Relaxed structures: CeAgPb

Films of CeAgPb with (10-10) faces were cut to different thicknesses. Each has the bulk's composition, and bare surfaces. The in-plane lattice was held at the bulk's, and all atoms relaxed.

The (10-10) surface of CeAgPb (P63mc), 4.2 Å film, spin-polarized, relaxed in PBEsol:
6
Lattice="4.8486 0 0 0 7.4103 0 0 0 15.7995" pbc="T T F"
Pb 0 5.258 6.481
Ag 0 2.34 6.606
Ce 2.424 7.387 7.581
Ce 2.424 3.682 8.218
Ag 0 6.045 9.194
Pb 0 1.553 9.318

The (10-10) surface of CeAgPb (P63mc), 8.4 Å film, spin-polarized, relaxed in PBEsol:
12
Lattice="4.8486 0 0 0 7.4103 0 0 0 19.9988" pbc="T T F"
Pb 0 5.419 6.45
Ag 0 2.447 6.527
Ce 2.424 7.247 7.807
Ce 2.424 3.778 7.917
Pb 0 1.539 9.24
Ag 0 5.834 9.328
Ag 2.424 2.129 10.67
Pb 2.424 5.245 10.759
Ce 0 0.073 12.082
Ce 0 3.542 12.192
Pb 2.424 1.714 13.549
Ag 2.424 6.152 13.472
